Monoclinic Ga4GeSe8 from first principles

The starting structure is that of Ga4GeO8 (C2/m), with O replaced by Se.

The geometry is from PBE+D3(BJ) (our DFT code, 420 eV cutoff) under symmetry constraints. Single-point runs followed with the hybrid HSE06@PBE (GPAW) and r2SCAN (our DFT code).

Computing times, on virtual CPUs of a shared Intel Xeon (Granite Rapids) server
Method | k-points | One run
PBE+D3(BJ) (our DFT code) | 9×9×9 | 2.8 min on 12 CPUs
r2SCAN (our DFT code) | 9×9×9 | 2.3 min on 8 CPUs
HSE06@PBE (GPAW) | 5×5×5 | not given
One run is the wall time to compute the 13-atom cell from scratch, at fixed geometry with those k-points, plus any analysis of its bands, orbitals and charges, which differs between methods.

A machine-learned potential finds that this structure, once disturbed, distorts and gains at least 30 meV per atom.

Monoclinic, C2/m (No. 12), with a = 17.190 Å, b = 3.762 Å, c = 12.577 Å, β = 126.3°
Ga 4i (0.4704, 0, 0.2881), 4i (0.2749, 0, 0.6394)
Ge 2a (0, 0, 0)
Se 4i (0.1097, 0, 0.7046), 4i (0.4336, 0, 0.0672), 4i (0.3540, 0, 0.5292), 4i (0.1795, 0, 0.2068)

Ge has 6 Se at 2.59 to 2.60 Å.

Band gap (eV): PBE+D3(BJ) gives 0.12, HSE06@PBE gives 0.67, r2SCAN gives 0.38
Formation energy (eV/atom): PBE+D3(BJ) gives −0.347
Volume per atom (Å³): PBE+D3(BJ) gives 25.21